Computed properties of Au6InO8 (Fm-3m)

Au6InO8 was derived from Cu6InO8 (Fm-3m) by replacing Cu by Au.

How was it computed?
We optimised the atoms and lattice with plane-wave r2SCAN in VASP, keeping the symmetry. For comparison we relaxed it with the machine-learned potential MACE-MPA-0.

Computing times, on virtual CPUs of a shared Intel Xeon server
Method | k-points | One run
r2SCAN (VASP) | 6×6×6 | 2.6 min on 8 CPUs
rSCAN (VASP) | 6×6×6 | 7.2 min on 4 CPUs
MACE-MPA-0 | n/a | under 1 s on 1 CPU
One run is the wall time to compute the 15-atom cell from scratch, at fixed geometry with those k-points, plus any analysis of its bands, orbitals and charges, which differs between methods.

The density of states is a broadened average over interpolated bands, and can be 20% or more from the value at the Fermi level itself.

Where are the atoms?
The crystal is cubic (Fm-3m). Its primitive cell in POSCAR format:
Au6InO8
1.0
0 4.9851 4.9851
4.9851 0 4.9851
4.9851 4.9851 0
O Au In
8 6 1
Direct
0.1367 0.1367 0.1367
0.8633 0.8633 0.8633
0.41 0.8633 0.8633
0.59 0.1367 0.1367
0.1367 0.1367 0.59
0.8633 0.8633 0.41
0.8633 0.41 0.8633
0.1367 0.59 0.1367
0.5 0 0
0.5 0 0.5
0 0.5 0.5
0 0.5 0
0.5 0.5 0
0 0 0.5
0 0 0

What does the calculation predict?
Method | Formation energy (eV/atom) | Volume per atom (Å³) | Bulk modulus (GPa) | Density of states within 0.4 eV of E_F (states/eV per atom)
r2SCAN | −0.316 | 16.52 | n/a | 0.41
MACE-MPA-0 | n/a | 16.99 | 107 | n/a

It has no band gap in r2SCAN, and the states at the Fermi level are mainly Au d and O p. In GPAW, PBEsol gives a formation energy of −0.184 eV/atom (while in VASP it gives −0.283 eV/atom). The hybrid HSE06 in the program VASP has no result, as it failed a test of convergence.

What is known of its stability?
At 0 K, MACE-MPA-0 finds no imaginary vibration at the zone centre.